Relaxed structures: Sc3Rh2

Films of Sc3Rh2 with (0001) faces were cut to different thicknesses. Each has the bulk's composition, and bare surfaces. The in-plane lattice was held at the bulk's, and all atoms relaxed.

Sc3Rh2 (P-3m1), relaxed in PBEsol (VASP):
{"group": "P-3m1", "cell": {"a": 4.463, "c": 5.517}, "sites": [["Rh", "2d", "1/3", "2/3", 0.8392], ["Sc", "1a", 0, 0, 0], ["Sc", "2d", "1/3", "2/3", 0.3393]]}

The (0001) surface of Sc3Rh2 (P-3m1), 5.5 Å film, relaxed in r2SCAN (VASP):
5
Lattice="4.4854 0 0 -2.2427 3.8845 0 0 0 16.7443" pbc="T T F"
Sc 0 2.59 6.56
Rh 2.243 1.295 7.536
Sc 0 0 8.372
Rh 0 2.59 9.209
Sc 2.243 1.295 10.184

The (0001) surface of Sc3Rh2 (P-3m1), 5.5 Å film, relaxed in PBEsol (VASP):
5
Lattice="4.4629 0 0 -2.2315 3.865 0 0 0 16.7443" pbc="T T F"
Sc 0 2.577 6.587
Rh 2.231 1.288 7.555
Sc 0 0 8.372
Rh 0 2.577 9.189
Sc 2.231 1.288 10.158

The (0001) surface of Sc3Rh2 (P-3m1), 11.0 Å film, relaxed in r2SCAN (VASP):
10
Lattice="4.4854 0 0 -2.2427 3.8845 0 0 0 22.2612" pbc="T T F"
Sc 0 2.59 6.51
Rh 2.243 1.295 7.468
Sc 0 0 8.381
Rh 0 2.59 9.218
Sc 2.243 1.295 10.224
Sc 0 2.59 12.037
Rh 2.243 1.295 13.043
Sc 0 0 13.88
Rh 0 2.59 14.793
Sc 2.243 1.295 15.751

The (0001) surface of Sc3Rh2 (P-3m1), 11.0 Å film, relaxed in PBEsol (VASP):
10
Lattice="4.4629 0 0 -2.2315 3.865 0 0 0 22.2612" pbc="T T F"
Sc 0 2.577 6.592
Rh 2.231 1.288 7.539
Sc 0 0 8.433
Rh 0 2.577 9.24
Sc 2.231 1.288 10.245
Sc 0 2.577 12.016
Rh 2.231 1.288 13.021
Sc 0 0 13.828
Rh 0 2.577 14.722
Sc 2.231 1.288 15.67

The (0001) surface of Sc3Rh2 (P-3m1), 16.6 Å film, relaxed in r2SCAN (VASP):
15
Lattice="4.4854 0 0 -2.2427 3.8845 0 0 0 27.778" pbc="T T F"
Sc 0 2.59 6.436
Rh 2.243 1.295 7.396
Sc 0 0 8.312
Rh 0 2.59 9.153
Sc 2.243 1.295 10.161
Sc 0 2.59 11.984
Rh 2.243 1.295 12.972
Sc 0 0 13.889
Rh 0 2.59 14.806
Sc 2.243 1.295 15.794
Sc 0 2.59 17.617
Rh 2.243 1.295 18.625
Sc 0 0 19.466
Rh 0 2.59 20.382
Sc 2.243 1.295 21.342

The (0001) surface of Sc3Rh2 (P-3m1), 16.6 Å film, relaxed in PBEsol (VASP):
15
Lattice="4.4629 0 0 -2.2315 3.865 0 0 0 27.778" pbc="T T F"
Sc 0 2.577 6.576
Rh 2.231 1.288 7.524
Sc 0 0 8.421
Rh 0 2.577 9.231
Sc 2.231 1.288 10.237
Sc 0 2.577 12.016
Rh 2.231 1.288 13.003
Sc 0 0 13.889
Rh 0 2.577 14.775
Sc 2.231 1.288 15.762
Sc 0 2.577 17.541
Rh 2.231 1.288 18.547
Sc 0 0 19.357
Rh 0 2.577 20.254
Sc 2.231 1.288 21.202
